Relaxed structures: Au3VSe4

In Au3VSe4, a fraction x of the Au atoms was replaced by Ag. Every composition used one cell of 8 atoms with 3 of these sites, and the atoms and the lattice relaxed.

Au3VSe4 (P-43m), relaxed in PBEsol (GPAW):
{"group": "P-43m", "cell": {"a": 5.967}, "sites": [["Au", "3c", 0, 0.5, 0.5], ["Se", "4e", 0.265, 0.265, 0.265], ["V", "1b", 0.5, 0.5, 0.5]]}

Au3VSe4 (P-43m), relaxed in AM05+U (VASP):
{"group": "P-43m", "cell": {"a": 5.987}, "sites": [["Au", "3c", 0, 0.5, 0.5], ["Se", "4e", 0.267, 0.267, 0.267], ["V", "1b", 0.5, 0.5, 0.5]]}

Au3VSe4 (P-43m), relaxed in SCAN+rVV10 (VASP):
{"group": "P-43m", "cell": {"a": 5.866}, "sites": [["Au", "3c", 0, 0.5, 0.5], ["Se", "4e", 0.261, 0.261, 0.261], ["V", "1b", 0.5, 0.5, 0.5]]}

Au3VSe4 (P-43m), relaxed in rSCAN (GPAW):
{"group": "P-43m", "cell": {"a": 6.041}, "sites": [["Au", "3c", 0, 0.5, 0.5], ["Se", "4e", 0.2686, 0.2686, 0.2686], ["V", "1b", 0.5, 0.5, 0.5]]}

AgAu2VSe4 (P-42m), relaxed in PBEsol (GPAW):
{"group": "P-42m", "cell": {"a": 5.933, "c": 6.106}, "sites": [["Ag", "1d", 0.5, 0.5, 0], ["Au", "2f", 0, 0.5, 0.5], ["Se", "4n", 0.2668, 0.2668, 0.7321], ["V", "1b", 0.5, 0.5, 0.5]]}

AgAu2VSe4 (P-42m), relaxed in r2SCAN (VASP):
{"group": "P-42m", "cell": {"a": 5.972, "c": 6.23}, "sites": [["Ag", "1d", 0.5, 0.5, 0], ["Au", "2f", 0, 0.5, 0.5], ["Se", "4n", 0.269, 0.269, 0.7271], ["V", "1b", 0.5, 0.5, 0.5]]}

AgAu2VSe4 (P-42m), relaxed in AM05+U (VASP):
{"group": "P-42m", "cell": {"a": 5.956, "c": 6.157}, "sites": [["Ag", "1d", 0.5, 0.5, 0], ["Au", "2f", 0, 0.5, 0.5], ["Se", "4n", 0.2683, 0.2683, 0.7285], ["V", "1b", 0.5, 0.5, 0.5]]}

AgAu2VSe4 (P-42m), relaxed in SCAN+rVV10 (VASP):
{"group": "P-42m", "cell": {"a": 5.832, "c": 6.129}, "sites": [["Ag", "1d", 0.5, 0.5, 0], ["Au", "2f", 0, 0.5, 0.5], ["Se", "4n", 0.2626, 0.2626, 0.7312], ["V", "1b", 0.5, 0.5, 0.5]]}

AgAu2VSe4 (P-42m), relaxed in rSCAN (GPAW):
{"group": "P-42m", "cell": {"a": 6.003, "c": 6.242}, "sites": [["Ag", "1d", 0.5, 0.5, 0], ["Au", "2f", 0, 0.5, 0.5], ["Se", "4n", 0.2705, 0.2705, 0.7268], ["V", "1b", 0.5, 0.5, 0.5]]}

Ag2AuVSe4 (P-42m), relaxed in PBEsol (GPAW) (doubtful: two programs disagree under PBEsol):
{"group": "P-42m", "cell": {"a": 6.075, "c": 5.894}, "sites": [["Ag", "2f", 0, 0.5, 0.5], ["Au", "1d", 0.5, 0.5, 0], ["Se", "4n", 0.2696, 0.2696, 0.2687], ["V", "1b", 0.5, 0.5, 0.5]]}

Ag2AuVSe4 (P-42m), relaxed in r2SCAN (VASP) (doubtful: two programs disagree under PBEsol):
{"group": "P-42m", "cell": {"a": 6.2, "c": 5.923}, "sites": [["Ag", "2f", 0, 0.5, 0.5], ["Au", "1d", 0.5, 0.5, 0], ["Se", "4n", 0.2747, 0.2747, 0.2711], ["V", "1b", 0.5, 0.5, 0.5]]}

Ag2AuVSe4 (P-42m), relaxed in AM05+U (VASP):
{"group": "P-42m", "cell": {"a": 6.132, "c": 5.917}, "sites": [["Ag", "2f", 0, 0.5, 0.5], ["Au", "1d", 0.5, 0.5, 0], ["Se", "4n", 0.2728, 0.2728, 0.2699], ["V", "1b", 0.5, 0.5, 0.5]]}

Ag2AuVSe4 (P-42m), relaxed in SCAN+rVV10 (VASP):
{"group": "P-42m", "cell": {"a": 6.09, "c": 5.804}, "sites": [["Ag", "2f", 0, 0.5, 0.5], ["Au", "1d", 0.5, 0.5, 0], ["Se", "4n", 0.2704, 0.2704, 0.2648], ["V", "1b", 0.5, 0.5, 0.5]]}

Ag2AuVSe4 (P-42m), relaxed in rSCAN (GPAW):
{"group": "P-42m", "cell": {"a": 6.21, "c": 5.956}, "sites": [["Ag", "2f", 0, 0.5, 0.5], ["Au", "1d", 0.5, 0.5, 0], ["Se", "4n", 0.2751, 0.2751, 0.2727], ["V", "1b", 0.5, 0.5, 0.5]]}

Ag3VSe4 (P-43m), relaxed in AM05+U (VASP):
{"group": "P-43m", "cell": {"a": 6.098}, "sites": [["Ag", "3c", 0, 0.5, 0.5], ["Se", "4e", 0.2744, 0.2744, 0.2744], ["V", "1b", 0.5, 0.5, 0.5]]}

Ag3VSe4 (P-43m), relaxed in SCAN+rVV10 (VASP):
{"group": "P-43m", "cell": {"a": 6.048}, "sites": [["Ag", "3c", 0, 0.5, 0.5], ["Se", "4e", 0.272, 0.272, 0.272], ["V", "1b", 0.5, 0.5, 0.5]]}

Ag3VSe4 (P-43m), relaxed in rSCAN (GPAW):
{"group": "P-43m", "cell": {"a": 6.167}, "sites": [["Ag", "3c", 0, 0.5, 0.5], ["Se", "4e", 0.2772, 0.2772, 0.2772], ["V", "1b", 0.5, 0.5, 0.5]]}
